Relaxed structures: Ge2Sc2Te5

Biaxial strain was applied to Ge2Sc2Te5 in the (0001) plane. Positive strain is tensile. Indices refer to the conventional cell of the ordered crystal (P-3m1). The atoms and the rest of the lattice relaxed, so that the only stress is the imposed one.

Ge2Sc2Te5 (P-3m1), relaxed in LDA (GPAW):
{"group": "P-3m1", "cell": {"a": 4.076, "c": 16.622}, "sites": [["Ge", "2d", "1/3", "2/3", 0.1015], ["Sc", "2c", 0, 0, 0.3176], ["Te", "1a", 0, 0, 0], ["Te", "2d", "1/3", "2/3", 0.408], ["Te", "2d", "1/3", "2/3", 0.7945]]}

Ge2Sc2Te5 (P-3m1), -1% biaxial strain in the (0001) plane, relaxed in rev-vdW-DF2 (Quantum ESPRESSO):
{"group": "P-3m1", "cell": {"a": 4.129, "c": 17.179}, "sites": [["Ge", "2d", "1/3", "2/3", 0.1013], ["Sc", "2c", 0, 0, 0.3164], ["Te", "1a", 0, 0, 0], ["Te", "2d", "1/3", "2/3", 0.4058], ["Te", "2d", "1/3", "2/3", 0.7947]]}

Ge2Sc2Te5 (P-3m1), -1% biaxial strain in the (0001) plane, relaxed in LDA (GPAW):
{"group": "P-3m1", "cell": {"a": 4.034, "c": 16.744}, "sites": [["Ge", "2d", "1/3", "2/3", 0.1017], ["Sc", "2c", 0, 0, 0.3178], ["Te", "1a", 0, 0, 0], ["Te", "2d", "1/3", "2/3", 0.409], ["Te", "2d", "1/3", "2/3", 0.7943]]}

Ge2Sc2Te5 (P-3m1), +1% biaxial strain in the (0001) plane, relaxed in rev-vdW-DF2 (Quantum ESPRESSO):
{"group": "P-3m1", "cell": {"a": 4.213, "c": 16.938}, "sites": [["Ge", "2d", "1/3", "2/3", 0.1009], ["Sc", "2c", 0, 0, 0.3162], ["Te", "1a", 0, 0, 0], ["Te", "2d", "1/3", "2/3", 0.404], ["Te", "2d", "1/3", "2/3", 0.795]]}

Ge2Sc2Te5 (P-3m1), +1% biaxial strain in the (0001) plane, relaxed in LDA (GPAW):
{"group": "P-3m1", "cell": {"a": 4.116, "c": 16.506}, "sites": [["Ge", "2d", "1/3", "2/3", 0.1012], ["Sc", "2c", 0, 0, 0.3174], ["Te", "1a", 0, 0, 0], ["Te", "2d", "1/3", "2/3", 0.407], ["Te", "2d", "1/3", "2/3", 0.7947]]}

Ge2Sc2Te5 (P-3m1), +2% biaxial strain in the (0001) plane, relaxed in rev-vdW-DF2 (Quantum ESPRESSO):
{"group": "P-3m1", "cell": {"a": 4.254, "c": 16.811}, "sites": [["Ge", "2d", "1/3", "2/3", 0.1006], ["Sc", "2c", 0, 0, 0.3161], ["Te", "1a", 0, 0, 0], ["Te", "2d", "1/3", "2/3", 0.4032], ["Te", "2d", "1/3", "2/3", 0.7951]]}

Ge2Sc2Te5 (P-3m1), +2% biaxial strain in the (0001) plane, other dimensions held, relaxed in rev-vdW-DF2 (Quantum ESPRESSO):
{"group": "P-3m1", "cell": {"a": 4.254, "c": 17.063}, "sites": [["Ge", "2d", "1/3", "2/3", 0.1002], ["Sc", "2c", 0, 0, 0.3141], ["Te", "1a", 0, 0, 0], ["Te", "2d", "1/3", "2/3", 0.4002], ["Te", "2d", "1/3", "2/3", 0.7964]]}

Ge2Sc2Te5 (P-3m1), +2% biaxial strain in the (0001) plane, other dimensions held, relaxed in LDA (GPAW):
{"group": "P-3m1", "cell": {"a": 4.156, "c": 16.627}, "sites": [["Ge", "2d", "1/3", "2/3", 0.1004], ["Sc", "2c", 0, 0, 0.3154], ["Te", "1a", 0, 0, 0], ["Te", "2d", "1/3", "2/3", 0.4031], ["Te", "2d", "1/3", "2/3", 0.7962]]}
